Relaxed structures: BaSn5Te6

Films of BaSn5Te6 with (010) faces were cut to different thicknesses. Each has the bulk's composition, and bare surfaces. Indices refer to the conventional cell of the ordered crystal (C2/m). On the cubic axes of the simpler crystal in which Sn and Ba aren't told apart, (010) is of the type {110}. The in-plane lattice was held at the bulk's, and all atoms relaxed.

The (010) surface of BaSn5Te6 (C2/m), 6.8 Å film, relaxed in r2SCAN:
12
Lattice="7.9539 0.0102 0 -2.6626 7.5594 0 0 0 17.7787" pbc="T T F"
Te 5.171 1.719 6.594
Te 0.12 5.851 6.594
Sn 0 0 6.829
Sn 2.646 3.785 6.838
Sn 3.977 0.005 8.889
Te 1.424 1.812 8.889
Ba -1.331 3.78 8.889
Te 3.867 5.758 8.889
Sn 0 0 10.95
Sn 2.646 3.785 10.941
Te 5.171 1.719 11.185
Te 0.12 5.851 11.185

The (010) surface of BaSn5Te6 (C2/m), 6.8 Å film, relaxed in PBEsol:
12
Lattice="7.8494 0.0007 0 -2.6365 7.4237 0 0 0 17.7787" pbc="T T F"
Te 5.094 1.668 6.612
Te 0.119 5.757 6.612
Sn 0 0 6.819
Sn 2.606 3.712 6.821
Sn 3.925 0 8.889
Te 1.411 1.778 8.889
Ba -1.318 3.712 8.889
Te 3.802 5.647 8.889
Sn 0 0 10.959
Sn 2.606 3.712 10.957
Te 5.094 1.668 11.167
Te 0.119 5.757 11.167

The (010) surface of BaSn5Te6 (C2/m), 13.6 Å film, relaxed in r2SCAN:
24
Lattice="7.9539 0.0102 0 -2.6626 7.5594 0 0 0 24.5858" pbc="T T F"
Te 5.219 1.77 6.341
Te 0.072 5.8 6.341
Sn 2.646 3.785 6.646
Sn 0 0 6.664
Sn 3.977 0.005 8.291
Te 1.415 1.842 8.598
Te 3.876 5.727 8.598
Ba -1.331 3.78 8.661
Sn 0 0 11.292
Sn 2.646 3.785 11.258
Te 5.288 1.901 11.351
Te 0.004 5.668 11.351
Te 1.335 1.889 13.235
Te 3.956 5.681 13.235
Sn 3.977 0.005 13.327
Sn -1.331 3.78 13.294
Ba 0 0 15.924
Te 5.207 1.948 15.987
Te 0.084 5.622 15.987
Sn 2.646 3.785 16.295
Sn 3.977 0.005 17.94
Sn -1.331 3.78 17.922
Te 1.403 2.02 18.245
Te 3.888 5.55 18.245

The (010) surface of BaSn5Te6 (C2/m), 13.6 Å film, relaxed in PBEsol:
24
Lattice="7.8494 0.0007 0 -2.6365 7.4237 0 0 0 24.5858" pbc="T T F"
Te 5.134 1.724 6.456
Te 0.079 5.7 6.456
Sn 0 0 6.844
Sn 2.606 3.712 6.86
Sn 3.925 0 8.477
Ba -1.318 3.712 8.724
Te 1.385 1.784 8.825
Te 3.828 5.64 8.825
Sn 0 0 11.349
Te 5.195 1.819 11.285
Sn 2.606 3.712 11.256
Te 0.018 5.606 11.285
Sn -1.318 3.712 13.237
Sn 3.925 0 13.329
Te 1.336 1.894 13.301
Te 3.877 5.531 13.301
Te 5.146 1.929 15.76
Te 0.067 5.496 15.76
Ba 0 0 15.862
Sn 2.606 3.712 16.109
Sn 3.925 0 17.726
Sn -1.318 3.712 17.741
Te 1.397 1.988 18.13
Te 3.816 5.436 18.13

The (010) surface of BaSn5Te6 (C2/m), 20.4 Å film, relaxed in r2SCAN:
36
Lattice="7.9539 0.0102 0 -2.6626 7.5594 0 0 0 31.3929" pbc="T T F"
Te 5.205 1.767 6.321
Te 0.087 5.803 6.321
Sn 0 0 6.657
Sn 2.646 3.785 6.674
Sn 3.977 0.005 8.307
Te 1.407 1.818 8.626
Ba -1.331 3.78 8.641
Te 3.885 5.752 8.626
Sn 2.646 3.785 11.147
Sn 0 0 11.2
Te 5.315 1.864 11.249
Te -0.024 5.705 11.249
Te 1.373 1.952 13.231
Te 3.919 5.618 13.231
Sn -1.331 3.78 13.269
Sn 3.977 0.005 13.425
Ba 0 0 15.696
Te 5.16 1.975 15.696
Sn 2.646 3.785 15.696
Te 0.131 5.595 15.696
Sn 3.977 0.005 17.968
Sn -1.331 3.78 18.124
Te 1.373 1.952 18.162
Te 3.919 5.618 18.162
Te 5.315 1.864 20.144
Te -0.024 5.705 20.144
Sn 0 0 20.193
Sn 2.646 3.785 20.246
Te 1.407 1.818 22.767
Ba -1.331 3.78 22.752
Te 3.885 5.752 22.767
Sn 3.977 0.005 23.086
Sn 0 0 24.735
Sn 2.646 3.785 24.719
Te 5.205 1.767 25.072
Te 0.087 5.803 25.072

The (010) surface of BaSn5Te6 (C2/m), 20.4 Å film, relaxed in PBEsol:
36
Lattice="7.8494 0.0007 0 -2.6365 7.4237 0 0 0 31.3929" pbc="T T F"
Te 5.128 1.719 6.495
Te 0.084 5.706 6.495
Sn 0 0 6.845
Sn 2.606 3.712 6.864
Sn 3.925 0 8.552
Te 1.386 1.779 8.836
Ba -1.318 3.712 8.768
Te 3.827 5.646 8.836
Sn 2.606 3.712 11.183
Sn 0 0 11.263
Te 5.211 1.784 11.284
Te 0.002 5.641 11.284
Te 1.355 1.922 13.294
Sn -1.318 3.712 13.34
Te 3.858 5.502 13.294
Sn 3.925 0 13.46
Ba 0 0 15.696
Te 5.135 1.983 15.696
Sn 2.606 3.712 15.696
Te 0.078 5.441 15.696
Sn 3.925 0 17.932
Te 1.355 1.922 18.099
Sn -1.318 3.712 18.053
Te 3.858 5.502 18.099
Sn 0 0 20.13
Te 5.211 1.784 20.109
Te 0.002 5.641 20.109
Sn 2.606 3.712 20.21
Te 1.386 1.779 22.557
Ba -1.318 3.712 22.625
Te 3.827 5.646 22.557
Sn 3.925 0 22.841
Sn 0 0 24.548
Sn 2.606 3.712 24.529
Te 5.128 1.719 24.898
Te 0.084 5.706 24.898
